Relaxed structures: Sc5FeTe6

In Sc5FeTe6, every Te atom was replaced by S, Se or Po. Each began in the structure of Sc5FeTe6, and the atoms and the lattice relaxed within its symmetry.

Sc5FeTe6 (P-31m), spin-polarized, relaxed in PBEsol:
{"group": "P-31m", "cell": {"a": 7.025, "c": 6.71}, "sites": [["Fe", "1a", 0, 0, 0], ["Sc", "1b", 0, 0, 0.5], ["Sc", "2c", "1/3", "2/3", 0], ["Sc", "2d", "1/3", "2/3", 0.5], ["Te", "6k", 0, 0.3245, 0.2419]]}

Sc5FeTe6 (P-31m), spin-polarized, relaxed in r2SCAN:
{"group": "P-31m", "cell": {"a": 7.2, "c": 6.744}, "sites": [["Fe", "1a", 0, 0, 0], ["Sc", "1b", 0, 0, 0.5], ["Sc", "2c", "1/3", "2/3", 0], ["Sc", "2d", "1/3", "2/3", 0.5], ["Te", "6k", 0, 0.3267, 0.2446]]}

Sc5FeTe6 (P-31m), spin-polarized, relaxed in HSE06:
{"group": "P-31m", "cell": {"a": 7.186, "c": 6.72}, "sites": [["Fe", "1a", 0, 0, 0], ["Sc", "1b", 0, 0, 0.5], ["Sc", "2c", "1/3", "2/3", 0], ["Sc", "2d", "1/3", "2/3", 0.5], ["Te", "6k", 0, 0.3276, 0.2452]]}

Sc5FeS6 (P-31m), spin-polarized, not the ground state, relaxed in r2SCAN:
{"group": "P-31m", "cell": {"a": 6.209, "c": 6.309}, "sites": [["Fe", "1a", 0, 0, 0], ["S", "6k", 0, 0.3295, 0.2471], ["Sc", "1b", 0, 0, 0.5], ["Sc", "2c", "1/3", "2/3", 0], ["Sc", "2d", "1/3", "2/3", 0.5]]}

Sc5FeS6 (P-31m), spin-polarized, not the ground state, relaxed in HSE06:
{"group": "P-31m", "cell": {"a": 6.208, "c": 6.301}, "sites": [["Fe", "1a", 0, 0, 0], ["S", "6k", 0, 0.331, 0.248], ["Sc", "1b", 0, 0, 0.5], ["Sc", "2c", "1/3", "2/3", 0], ["Sc", "2d", "1/3", "2/3", 0.5]]}

Sc5FeSe6 (P-31m), spin-polarized, not the ground state, relaxed in r2SCAN:
{"group": "P-31m", "cell": {"a": 6.561, "c": 6.509}, "sites": [["Fe", "1a", 0, 0, 0], ["Sc", "1b", 0, 0, 0.5], ["Sc", "2c", "1/3", "2/3", 0], ["Sc", "2d", "1/3", "2/3", 0.5], ["Se", "6k", 0, 0.3287, 0.2464]]}

Sc5FeSe6 (P-31m), spin-polarized, not the ground state, relaxed in HSE06:
{"group": "P-31m", "cell": {"a": 6.564, "c": 6.489}, "sites": [["Fe", "1a", 0, 0, 0], ["Sc", "1b", 0, 0, 0.5], ["Sc", "2c", "1/3", "2/3", 0], ["Sc", "2d", "1/3", "2/3", 0.5], ["Se", "6k", 0, 0.3301, 0.2473]]}

Sc5FePo6 (P-31m), spin-polarized, not the ground state, relaxed in r2SCAN:
{"group": "P-31m", "cell": {"a": 7.552, "c": 6.738}, "sites": [["Fe", "1a", 0, 0, 0], ["Po", "6k", 0, 0.3271, 0.2437], ["Sc", "1b", 0, 0, 0.5], ["Sc", "2c", "1/3", "2/3", 0], ["Sc", "2d", "1/3", "2/3", 0.5]]}

Sc5FePo6 (P-31m), spin-polarized, not the ground state, relaxed in HSE06:
{"group": "P-31m", "cell": {"a": 7.578, "c": 6.699}, "sites": [["Fe", "1a", 0, 0, 0], ["Po", "6k", 0, 0.3297, 0.2444], ["Sc", "1b", 0, 0, 0.5], ["Sc", "2c", "1/3", "2/3", 0], ["Sc", "2d", "1/3", "2/3", 0.5]]}

Sc5FeSe6 (P-31m), held on the lattice of Sc5FeTe6, spin-polarized, relaxed in PBEsol:
{"group": "P-31m", "cell": {"a": 7.025, "c": 6.71}, "sites": [["Fe", "1a", 0, 0, 0], ["Sc", "1b", 0, 0, 0.5], ["Sc", "2c", "1/3", "2/3", 0], ["Sc", "2d", "1/3", "2/3", 0.5], ["Se", "6k", 0, 0.3318, 0.247]]}

Sc5FeSe6 (P-31m), held on the lattice of Sc5FeTe6, spin-polarized, relaxed in r2SCAN:
{"group": "P-31m", "cell": {"a": 7.2, "c": 6.742}, "sites": [["Fe", "1a", 0, 0, 0], ["Sc", "1b", 0, 0, 0.5], ["Sc", "2c", "1/3", "2/3", 0], ["Sc", "2d", "1/3", "2/3", 0.5], ["Se", "6k", 0, 0.3366, 0.2499]]}
